Relaxed structures: Co3Ga2In2

Biaxial strain was applied to Co3Ga2In2 in the (10-10) plane. Positive strain is tensile. Indices refer to the conventional cell of the ordered crystal (R-3m). The atoms and the rest of the lattice relaxed, so that the only stress is the imposed one.

Co3Ga2In2 (R-3m), -1.5% biaxial strain in the (10-10) plane, relaxed in r2SCAN (VASP):
{"group": "C2/m", "cell": {"a": 7.507, "b": 4.204, "c": 6.908, "beta": 110.92}, "sites": [["Co", "2a", 0, 0, 0], ["Co", "4i", 0.2422, 0.5, 0.2513], ["Ga", "4i", 0.1252, 0, 0.3866], ["In", "4i", 0.1182, 0.5, 0.8444]]}

Co3Ga2In2 (R-3m), -1.5% biaxial strain in the (10-10) plane, relaxed in PBEsol (GPAW):
{"group": "C2/m", "cell": {"a": 7.48, "b": 4.188, "c": 6.9, "beta": 111.01}, "sites": [["Co", "2a", 0, 0, 0], ["Co", "4i", 0.2414, 0.5, 0.2486], ["Ga", "4i", 0.1256, 0, 0.3874], ["In", "4i", 0.118, 0.5, 0.8439]]}

Co3Ga2In2 (R-3m), -0.75% biaxial strain in the (10-10) plane, relaxed in r2SCAN (VASP):
{"group": "C2/m", "cell": {"a": 7.444, "b": 4.236, "c": 6.957, "beta": 110.83}, "sites": [["Co", "2a", 0, 0, 0], ["Co", "4i", 0.2474, 0.5, 0.2521], ["Ga", "4i", 0.1275, 0, 0.3865], ["In", "4i", 0.1166, 0.5, 0.8459]]}

Co3Ga2In2 (R-3m), -0.75% biaxial strain in the (10-10) plane, relaxed in PBEsol (GPAW):
{"group": "C2/m", "cell": {"a": 7.417, "b": 4.22, "c": 6.944, "beta": 110.82}, "sites": [["Co", "2a", 0, 0, 0], ["Co", "4i", 0.2464, 0.5, 0.2495], ["Ga", "4i", 0.1276, 0, 0.3873], ["In", "4i", 0.1165, 0.5, 0.8455]]}

Co3Ga2In2 (R-3m), +0.75% biaxial strain in the (10-10) plane, relaxed in r2SCAN (VASP):
{"group": "C2/m", "cell": {"a": 7.346, "b": 4.3, "c": 7.037, "beta": 110.29}, "sites": [["Co", "2a", 0, 0, 0], ["Co", "4i", 0.2464, 0, 0.7463], ["Ga", "4i", 0.1297, 0, 0.3868], ["In", "4i", 0.1154, 0.5, 0.8484]]}

Co3Ga2In2 (R-3m), +0.75% biaxial strain in the (10-10) plane, relaxed in PBEsol (GPAW):
{"group": "C2/m", "cell": {"a": 7.316, "b": 4.283, "c": 7.024, "beta": 110.26}, "sites": [["Co", "2a", 0, 0, 0], ["Co", "4i", 0.247, 0, 0.7489], ["Ga", "4i", 0.1303, 0, 0.3875], ["In", "4i", 0.1151, 0.5, 0.8482]]}

Co3Ga2In2 (R-3m), +1.5% biaxial strain in the (10-10) plane, relaxed in r2SCAN (VASP):
{"group": "C2/m", "cell": {"a": 7.303, "b": 4.332, "c": 7.073, "beta": 109.94}, "sites": [["Co", "2a", 0, 0, 0], ["Co", "4i", 0.2443, 0, 0.7457], ["Ga", "4i", 0.1303, 0, 0.3869], ["In", "4i", 0.1152, 0.5, 0.8495]]}

Co3Ga2In2 (R-3m), +1.5% biaxial strain in the (10-10) plane, relaxed in PBEsol (GPAW):
{"group": "C2/m", "cell": {"a": 7.272, "b": 4.315, "c": 7.06, "beta": 109.91}, "sites": [["Co", "2a", 0, 0, 0], ["Co", "4i", 0.2447, 0, 0.7483], ["Ga", "4i", 0.1312, 0, 0.3877], ["In", "4i", 0.1149, 0.5, 0.8493]]}

Co3Ga2In2 (R-3m), +1.5% biaxial strain in the (10-10) plane, other dimensions held, relaxed in r2SCAN (VASP):
{"group": "C2/m", "cell": {"a": 7.393, "b": 4.332, "c": 7.091, "beta": 110.34}, "sites": [["Co", "2a", 0, 0, 0], ["Co", "4i", 0.2458, 0, 0.7458], ["Ga", "4i", 0.1298, 0, 0.3864], ["In", "4i", 0.1155, 0.5, 0.8494]]}

Co3Ga2In2 (R-3m), +1.5% biaxial strain in the (10-10) plane, other dimensions held, relaxed in PBEsol (GPAW):
{"group": "C2/m", "cell": {"a": 7.364, "b": 4.315, "c": 7.077, "beta": 110.29}, "sites": [["Co", "2a", 0, 0, 0], ["Co", "4i", 0.2465, 0, 0.7484], ["Ga", "4i", 0.1302, 0, 0.3871], ["In", "4i", 0.1154, 0.5, 0.8492]]}
